Relaxed structures: Ga2AlAs2Sb

Films of Ga2AlAs2Sb with (11-20) faces were cut to different thicknesses. Each has the bulk's composition, and bare surfaces. Indices refer to the conventional cell of the ordered crystal (P3m1). The in-plane lattice was held at the bulk's, and all atoms relaxed.

The (11-20) surface of Ga2AlAs2Sb (P3m1), 4.2 Å film, relaxed in PBE (GPAW):
12
Lattice="10.2611 0 0 0 7.2346 0 0 0 15.0865" pbc="T T F"
Sb 2.438 3.809 6.056
As 5.885 6.242 6.315
As 9.242 1.363 6.357
Ga 6.975 1.01 7.297
Al 0.062 3.394 7.252
Ga 3.617 5.885 7.259
Ga 3.617 2.268 7.827
Ga 6.975 4.628 7.79
Al 0.062 7.011 7.834
As 9.242 4.98 8.73
As 5.885 2.625 8.771
Sb 2.438 0.192 9.03

The (11-20) surface of Ga2AlAs2Sb (P3m1), 6.3 Å film, relaxed in PBE (GPAW):
18
Lattice="10.2611 0 0 0 7.2346 0 0 0 17.173" pbc="T T F"
Sb 2.572 3.537 6.091
As 6.086 6.021 6.328
As 9.343 1.216 6.353
Ga 3.661 5.846 6.811
Ga 6.956 1.024 6.967
Al 0.031 3.414 6.957
Sb 2.433 0.176 8.586
Al 9.979 0.233 8.586
As 5.874 2.612 8.586
Ga 3.331 2.705 8.586
Ga 6.721 5.029 8.586
As 9.278 5.005 8.586
Ga 6.956 1.024 10.206
Al 0.031 3.414 10.215
Ga 3.661 5.846 10.362
As 9.343 1.216 10.82
As 6.086 6.021 10.845
Sb 2.572 3.537 11.082

The (11-20) surface of Ga2AlAs2Sb (P3m1), 8.3 Å film, relaxed in PBE (GPAW):
24
Lattice="10.2611 0 0 0 7.2346 0 0 0 19.2595" pbc="T T F"
Sb 2.551 3.558 5.994
As 6.087 6.023 6.327
As 9.364 1.206 6.376
Ga 3.682 5.783 6.887
Ga 7.008 0.973 7.088
Al 0.081 3.367 7.073
Ga 3.425 2.585 8.357
Al 10.05 0.13 8.508
Ga 6.752 4.943 8.497
Sb 2.485 0.111 8.644
As 5.926 2.546 8.653
As 9.286 4.949 8.652
As 9.286 1.331 10.607
Sb 2.485 3.728 10.616
As 5.926 6.164 10.606
Ga 6.752 1.326 10.763
Al 10.05 3.747 10.751
Ga 3.425 6.202 10.902
Ga 7.008 4.59 12.172
Al 0.081 6.984 12.186
Ga 3.682 2.166 12.373
As 6.087 2.405 12.933
As 9.364 4.823 12.884
Sb 2.551 7.176 13.265
